Relaxed structures: MgPt5

A uniaxial stress strained MgPt5 along [100]. Positive strain is tensile. The atoms and the rest of the lattice relaxed, so that the only stress is the imposed one.

MgPt5 (Cmmm), relaxed in HISS:
{"group": "Cmmm", "cell": {"a": 3.915, "b": 11.873, "c": 3.856}, "sites": [["Mg", "2a", 0, 0, 0], ["Pt", "2c", 0, 0.5, 0.5], ["Pt", "4i", 0, 0.3393, 0], ["Pt", "4j", 0, 0.1686, 0.5]]}

MgPt5 (Cmmm), -0.75% uniaxial strain along [100], relaxed in r2SCAN:
{"group": "Cmmm", "cell": {"a": 3.91, "b": 11.919, "c": 3.906}, "sites": [["Mg", "2a", 0, 0, 0], ["Pt", "2c", 0, 0.5, 0.5], ["Pt", "4i", 0, 0.3389, 0], ["Pt", "4j", 0, 0.1686, 0.5]]}

MgPt5 (Cmmm), -0.75% uniaxial strain along [100], relaxed in PBEsol:
{"group": "Cmmm", "cell": {"a": 3.891, "b": 11.846, "c": 3.889}, "sites": [["Mg", "2a", 0, 0, 0], ["Pt", "2c", 0, 0.5, 0.5], ["Pt", "4i", 0, 0.3379, 0], ["Pt", "4j", 0, 0.1686, 0.5]]}

MgPt5 (Cmmm), -0.75% uniaxial strain along [100], relaxed in HISS:
{"group": "Cmmm", "cell": {"a": 3.883, "b": 11.892, "c": 3.872}, "sites": [["Mg", "2a", 0, 0, 0], ["Pt", "2c", 0, 0.5, 0.5], ["Pt", "4i", 0, 0.3394, 0], ["Pt", "4j", 0, 0.1686, 0.5]]}

MgPt5 (Cmmm), +0.75% uniaxial strain along [100], relaxed in r2SCAN:
{"group": "Cmmm", "cell": {"a": 3.969, "b": 11.869, "c": 3.88}, "sites": [["Mg", "2a", 0, 0, 0], ["Pt", "2c", 0, 0.5, 0.5], ["Pt", "4i", 0, 0.3387, 0], ["Pt", "4j", 0, 0.1685, 0.5]]}

MgPt5 (Cmmm), +0.75% uniaxial strain along [100], relaxed in PBEsol:
{"group": "Cmmm", "cell": {"a": 3.95, "b": 11.797, "c": 3.864}, "sites": [["Mg", "2a", 0, 0, 0], ["Pt", "2c", 0, 0.5, 0.5], ["Pt", "4i", 0, 0.3378, 0], ["Pt", "4j", 0, 0.1685, 0.5]]}

MgPt5 (Cmmm), +0.75% uniaxial strain along [100], relaxed in HISS:
{"group": "Cmmm", "cell": {"a": 3.942, "b": 11.86, "c": 3.842}, "sites": [["Mg", "2a", 0, 0, 0], ["Pt", "2c", 0, 0.5, 0.5], ["Pt", "4i", 0, 0.3392, 0], ["Pt", "4j", 0, 0.1685, 0.5]]}

MgPt5 (Cmmm), +1.5% uniaxial strain along [100], relaxed in r2SCAN:
{"group": "Cmmm", "cell": {"a": 3.998, "b": 11.846, "c": 3.868}, "sites": [["Mg", "2a", 0, 0, 0], ["Pt", "2c", 0, 0.5, 0.5], ["Pt", "4i", 0, 0.3386, 0], ["Pt", "4j", 0, 0.1684, 0.5]]}

MgPt5 (Cmmm), +1.5% uniaxial strain along [100], relaxed in PBEsol:
{"group": "Cmmm", "cell": {"a": 3.979, "b": 11.774, "c": 3.852}, "sites": [["Mg", "2a", 0, 0, 0], ["Pt", "2c", 0, 0.5, 0.5], ["Pt", "4i", 0, 0.3376, 0], ["Pt", "4j", 0, 0.1684, 0.5]]}

MgPt5 (Cmmm), +1.5% uniaxial strain along [100], relaxed in HISS:
{"group": "Cmmm", "cell": {"a": 3.971, "b": 11.851, "c": 3.825}, "sites": [["Mg", "2a", 0, 0, 0], ["Pt", "2c", 0, 0.5, 0.5], ["Pt", "4i", 0, 0.3391, 0], ["Pt", "4j", 0, 0.1685, 0.5]]}

MgPt5 (Cmmm), +1.5% uniaxial strain along [100], relaxed in HSE06:
{"group": "Cmmm", "cell": {"a": 3.982, "b": 11.871, "c": 3.843}, "sites": [["Mg", "2a", 0, 0, 0], ["Pt", "2c", 0, 0.5, 0.5], ["Pt", "4i", 0, 0.3387, 0], ["Pt", "4j", 0, 0.1684, 0.5]]}

MgPt5 (Cmmm), +1.5% uniaxial strain along [100], other dimensions held, relaxed in r2SCAN:
{"group": "Cmmm", "cell": {"a": 3.998, "b": 11.893, "c": 3.892}, "sites": [["Mg", "2a", 0, 0, 0], ["Pt", "2c", 0, 0.5, 0.5], ["Pt", "4i", 0, 0.3387, 0], ["Pt", "4j", 0, 0.1687, 0.5]]}

MgPt5 (Cmmm), +1.5% uniaxial strain along [100], other dimensions held, relaxed in PBEsol:
{"group": "Cmmm", "cell": {"a": 3.979, "b": 11.82, "c": 3.876}, "sites": [["Mg", "2a", 0, 0, 0], ["Pt", "2c", 0, 0.5, 0.5], ["Pt", "4i", 0, 0.3377, 0], ["Pt", "4j", 0, 0.1687, 0.5]]}

MgPt5 (Cmmm), +1.5% uniaxial strain along [100], other dimensions held, relaxed in HISS:
{"group": "Cmmm", "cell": {"a": 3.971, "b": 11.874, "c": 3.857}, "sites": [["Mg", "2a", 0, 0, 0], ["Pt", "2c", 0, 0.5, 0.5], ["Pt", "4i", 0, 0.3392, 0], ["Pt", "4j", 0, 0.1687, 0.5]]}
